Relaxed structures: AgFeSnSe4

Biaxial strain was applied to AgFeSnSe4 in the (001) plane. Positive strain is tensile. Indices refer to the conventional cell of the ordered crystal (Imma). The atoms and the rest of the lattice relaxed, so that the only stress is the imposed one.

AgFeSnSe4 (Imma), -1% biaxial strain in the (001) plane, spin-polarized, relaxed in PBEsol:
{"group": "Imma", "cell": {"a": 7.274, "b": 7.645, "c": 10.981}, "sites": [["Ag", "4e", 0, 0.25, 0.6399], ["Fe", "4c", 0.25, 0.25, 0.25], ["Se", "8h", 0, 0.0409, 0.2447], ["Se", "8i", 0.2418, 0.25, 0.4655], ["Sn", "4a", 0, 0, 0]]}

AgFeSnSe4 (Imma), +1% biaxial strain in the (001) plane, spin-polarized, relaxed in PBEsol:
{"group": "Imma", "cell": {"a": 7.421, "b": 7.799, "c": 10.714}, "sites": [["Ag", "4e", 0, 0.25, 0.3564], ["Fe", "4d", 0.25, 0.25, 0.75], ["Se", "8h", 0, 0.0467, 0.7508], ["Se", "8i", 0.2477, 0.25, 0.5286], ["Sn", "4a", 0, 0, 0]]}

AgFeSnSe4 (Imma), +2% biaxial strain in the (001) plane, spin-polarized, relaxed in PBEsol:
{"group": "Imma", "cell": {"a": 7.494, "b": 7.877, "c": 10.58}, "sites": [["Ag", "4e", 0, 0.25, 0.3553], ["Fe", "4d", 0.25, 0.25, 0.75], ["Se", "8h", 0, 0.0493, 0.7484], ["Se", "8i", 0.2492, 0.25, 0.9743], ["Sn", "4a", 0, 0, 0]]}

AgFeSnSe4 (Imma), +2% biaxial strain in the (001) plane, other dimensions held, spin-polarized, relaxed in PBEsol:
{"group": "Imma", "cell": {"a": 7.494, "b": 7.877, "c": 10.847}, "sites": [["Ag", "4e", 0, 0.25, 0.3599], ["Fe", "4d", 0.25, 0.25, 0.75], ["Se", "8h", 0, 0.0469, 0.7512], ["Se", "8i", 0.2492, 0.25, 0.5302], ["Sn", "4a", 0, 0, 0]]}
